V3MoAl2C2 (P3m1)

V3MoAl2C2 was derived from Hf3MoAl2C2 (P3m1; itself made from TiTaAlC by substitution) by replacing Hf by V.

Method
The geometry is from PBEsol (our DFT code, 420 eV cutoff) under symmetry constraints. Values from the machine-learned potential PET-OMAD-S and PBE (VASP) follow a separate relaxation.

Computing times, on virtual CPUs of a shared Intel Xeon (Granite Rapids) server
Method | k-points | One run
PBEsol (our DFT code) | 14×14×3 | 59 s on 1 CPU
PBE (VASP) | 14×14×3 | not given
r2SCAN (our DFT code) | 14×14×3 | 70 s on 1 CPU
PET-OMAD-S | n/a | under 1 s on 1 CPU
One run is the wall time to compute the 8-atom cell from scratch, at fixed geometry with those k-points, plus any analysis of its bands, orbitals and charges, which differs between methods.

The formation energy's elemental references include diamond-cubic C. The resistivity is only the part that phonons cause in a perfect, ordered crystal, by the Boltzmann equation with harmonic phonons and no thermal expansion. In tests, half of 39 compounds measured 1.2 to 2 times PBEsol's, in part from their defects. A third measured more, carbides often several times as much, and a few somewhat less. The mean over directions is the inverse of the mean conductivity, and is near a polycrystal's value.

Structure
data_V3MoAl2C2
_symmetry_space_group_name_H-M 'P3m1'
_symmetry_Int_Tables_number 156
_cell_length_a 2.914
_cell_length_b 2.914
_cell_length_c 13.1
_cell_angle_alpha 90
_cell_angle_beta 90
_cell_angle_gamma 120
loop_
_atom_site_label
_atom_site_fract_x
_atom_site_fract_y
_atom_site_fract_z
C1 0 0 0.5072
C2 0 0 0.9982
Al1 0.3333 0.6667 0.7517
Al2 0.6667 0.3333 0.2447
Mo1 0.3333 0.6667 0.4126
V1 0.6667 0.3333 0.9148
V2 0.3333 0.6667 0.0815
V3 0.6667 0.3333 0.5894

Properties
Property | PBEsol | PET-OMAD-S | PBE
Formation energy (eV/atom) | −0.496 | −0.497 | −0.477
Volume per atom (Å³) | 12.05 | 12.04 | 12.39
Resistivity from phonons at 300 K (mean over directions), in μΩ cm | 17.9 | n/a | n/a
Bulk modulus (GPa) | 187 | 173 | n/a

It has no band gap in PBEsol, and the states at the Fermi level are mainly V d.

Stability
At 0 K, PBEsol finds no imaginary vibration in a supercell of 144 atoms.